Relaxed structures: InSnSb

In InSnSb, one In atom in 8 (site 1 of 2) was replaced by Cd, Pt or Tl. All runs used one cell of 24 atoms, in which the atoms and the lattice relaxed.

InSnSb (R3m), relaxed in HSE06:
{"group": "R3m", "cell": {"a": 4.279, "c": 33.912}, "sites": [["In", "3a", 0, 0, 0.1645], ["In", "3a", 0, 0, 0.9994], ["Sb", "3a", 0, 0, 0.3898], ["Sb", "3a", 0, 0, 0.5542], ["Sn", "3a", 0, 0, 0.2702], ["Sn", "3a", 0, 0, 0.7707]]}

Cd substituting for In (site 1 of 2) in InSnSb (R3m), 1 in 8, relaxed in r2SCAN:
{"group": "R3m", "cell": {"a": 8.559, "c": 33.766}, "sites": [["Cd", "3a", 0, 0, 0.0012], ["In", "3a", 0, 0, 0.8361], ["In", "9b", 0.0007, 0.5004, 0.0007], ["In", "9b", 0.1684, 0.3367, 0.1688], ["Sb", "3a", 0, 0, 0.4451], ["Sb", "3a", 0, 0, 0.6109], ["Sb", "9b", 0.1669, 0.3338, 0.7797], ["Sb", "9b", 0.1671, 0.3342, 0.9437], ["Sn", "3a", 0, 0, 0.2289], ["Sn", "3a", 0, 0, 0.73], ["Sn", "9b", 0.0053, 0.5026, 0.7286], ["Sn", "9b", 0.1667, 0.3335, 0.5625]]}

Cd substituting for In (site 1 of 2) in InSnSb (R3m), 1 in 8, relaxed in PBEsol:
{"group": "R3m", "cell": {"a": 8.424, "c": 33.459}, "sites": [["Cd", "3a", 0, 0, 0.9996], ["In", "3a", 0, 0, 0.1634], ["In", "9b", 0.0048, 0.5024, 0.1646], ["In", "9b", 0.1677, 0.3353, 0.3321], ["Sb", "3a", 0, 0, 0.3877], ["Sb", "3a", 0, 0, 0.5554], ["Sb", "9b", 0.0001, 0.5, 0.5528], ["Sb", "9b", 0.167, 0.334, 0.722], ["Sn", "3a", 0, 0, 0.2709], ["Sn", "3a", 0, 0, 0.7717], ["Sn", "9b", 0.1674, 0.3348, 0.1049], ["Sn", "9b", 0.171, 0.342, 0.6059]]}

Cd substituting for In (site 1 of 2) in InSnSb (R3m), 1 in 8, relaxed in HSE06:
{"group": "R3m", "cell": {"a": 8.526, "c": 34.032}, "sites": [["Cd", "3a", 0, 0, 0.0005], ["In", "3a", 0, 0, 0.8362], ["In", "9b", 0.0018, 0.5009, 0.0007], ["In", "9b", 0.1691, 0.3383, 0.1685], ["Sb", "3a", 0, 0, 0.4443], ["Sb", "3a", 0, 0, 0.6109], ["Sb", "9b", 0.1668, 0.3336, 0.7794], ["Sb", "9b", 0.1673, 0.3345, 0.9433], ["Sn", "3a", 0, 0, 0.2291], ["Sn", "3a", 0, 0, 0.7307], ["Sn", "9b", 0.0006, 0.5003, 0.2298], ["Sn", "9b", 0.0065, 0.5032, 0.7292]]}

Pt substituting for In (site 1 of 2) in InSnSb (R3m), 1 in 8, relaxed in r2SCAN:
{"group": "R3m", "cell": {"a": 8.506, "c": 33.358}, "sites": [["In", "3a", 0, 0, 0.8366], ["In", "9b", 0.0064, 0.5032, 0.0018], ["In", "9b", 0.1712, 0.3424, 0.1671], ["Pt", "3a", 0, 0, 0.9997], ["Sb", "3a", 0, 0, 0.4518], ["Sb", "3a", 0, 0, 0.6138], ["Sb", "9b", 0.0246, 0.5123, 0.6149], ["Sb", "9b", 0.169, 0.3379, 0.7811], ["Sn", "3a", 0, 0, 0.2268], ["Sn", "3a", 0, 0, 0.7321], ["Sn", "9b", 0.0048, 0.5024, 0.2297], ["Sn", "9b", 0.0579, 0.529, 0.72]]}

Pt substituting for In (site 1 of 2) in InSnSb (R3m), 1 in 8, relaxed in PBEsol:
{"group": "R3m", "cell": {"a": 8.367, "c": 33.151}, "sites": [["In", "3a", 0, 0, 0.8377], ["In", "9b", 0.0113, 0.5056, 0.0024], ["In", "9b", 0.1724, 0.3448, 0.167], ["Pt", "3a", 0, 0, 0.9993], ["Sb", "3a", 0, 0, 0.4476], ["Sb", "3a", 0, 0, 0.6158], ["Sb", "9b", 0.0291, 0.5145, 0.6155], ["Sb", "9b", 0.1673, 0.3347, 0.7818], ["Sn", "3a", 0, 0, 0.2267], ["Sn", "3a", 0, 0, 0.7298], ["Sn", "9b", 0.0098, 0.5049, 0.2284], ["Sn", "9b", 0.0539, 0.527, 0.7207]]}

Pt substituting for In (site 1 of 2) in InSnSb (R3m), 1 in 8, relaxed in HSE06:
{"group": "R3m", "cell": {"a": 8.492, "c": 33.349}, "sites": [["In", "3a", 0, 0, 0.837], ["In", "9b", 0.0117, 0.5059, 0.0014], ["In", "9b", 0.173, 0.3459, 0.1662], ["Pt", "3a", 0, 0, 0.9995], ["Sb", "3a", 0, 0, 0.4496], ["Sb", "3a", 0, 0, 0.6147], ["Sb", "9b", 0.0294, 0.5147, 0.6149], ["Sb", "9b", 0.1689, 0.3378, 0.7811], ["Sn", "3a", 0, 0, 0.2277], ["Sn", "3a", 0, 0, 0.7325], ["Sn", "9b", 0.008, 0.504, 0.2301], ["Sn", "9b", 0.0595, 0.5298, 0.7207]]}

Tl substituting for In (site 1 of 2) in InSnSb (R3m), 1 in 8, relaxed in r2SCAN:
{"group": "R3m", "cell": {"a": 8.608, "c": 33.912}, "sites": [["In", "3a", 0, 0, 0.8352], ["In", "9b", 0.001, 0.5005, 0.0002], ["In", "9b", 0.0058, 0.5029, 0.8362], ["Sb", "3a", 0, 0, 0.4481], ["Sb", "3a", 0, 0, 0.6096], ["Sb", "9b", 0.0013, 0.5007, 0.4457], ["Sb", "9b", 0.1686, 0.3373, 0.9424], ["Sn", "3a", 0, 0, 0.2287], ["Sn", "3a", 0, 0, 0.7284], ["Sn", "9b", 0.167, 0.334, 0.5619], ["Sn", "9b", 0.1715, 0.343, 0.0642], ["Tl", "3a", 0, 0, 0.0027]]}

Tl substituting for In (site 1 of 2) in InSnSb (R3m), 1 in 8, relaxed in PBEsol:
{"group": "R3m", "cell": {"a": 8.477, "c": 33.449}, "sites": [["In", "3a", 0, 0, 0.8347], ["In", "9b", 0.0013, 0.5006, 0.0002], ["In", "9b", 0.0102, 0.5051, 0.8361], ["Sb", "3a", 0, 0, 0.4505], ["Sb", "3a", 0, 0, 0.61], ["Sb", "9b", 0.0002, 0.5001, 0.6105], ["Sb", "9b", 0.0019, 0.5009, 0.4458], ["Sn", "3a", 0, 0, 0.2295], ["Sn", "3a", 0, 0, 0.7261], ["Sn", "9b", 0.1672, 0.3344, 0.5606], ["Sn", "9b", 0.1735, 0.3469, 0.0631], ["Tl", "3a", 0, 0, 0.0044]]}

Tl substituting for In (site 1 of 2) in InSnSb (R3m), 1 in 8, relaxed in r2SCAN+SOC:
{"group": "R3m", "cell": {"a": 8.599, "c": 33.872}, "sites": [["In", "3a", 0, 0, 0.8353], ["In", "9b", 0.0011, 0.5005, 0.0003], ["In", "9b", 0.0054, 0.5027, 0.8361], ["Sb", "3a", 0, 0, 0.4482], ["Sb", "3a", 0, 0, 0.6097], ["Sb", "9b", 0.0013, 0.5006, 0.4457], ["Sb", "9b", 0.1683, 0.3367, 0.9426], ["Sn", "3a", 0, 0, 0.2286], ["Sn", "3a", 0, 0, 0.7282], ["Sn", "9b", 0.1671, 0.3341, 0.5618], ["Sn", "9b", 0.1711, 0.3422, 0.064], ["Tl", "3a", 0, 0, 0.0027]]}

Tl substituting for In (site 1 of 2) in InSnSb (R3m), 1 in 8, relaxed in HSE06:
{"group": "R3m", "cell": {"a": 8.595, "c": 34.099}, "sites": [["In", "3a", 0, 0, 0.8351], ["In", "9b", 0.0018, 0.5009, 0], ["In", "9b", 0.0058, 0.5029, 0.8359], ["Sb", "3a", 0, 0, 0.4477], ["Sb", "3a", 0, 0, 0.6092], ["Sb", "9b", 0.0013, 0.5006, 0.4452], ["Sb", "9b", 0.1681, 0.3362, 0.942], ["Sn", "3a", 0, 0, 0.2296], ["Sn", "3a", 0, 0, 0.7291], ["Sn", "9b", 0.1668, 0.3337, 0.5625], ["Sn", "9b", 0.1711, 0.3421, 0.0648], ["Tl", "3a", 0, 0, 0.0025]]}
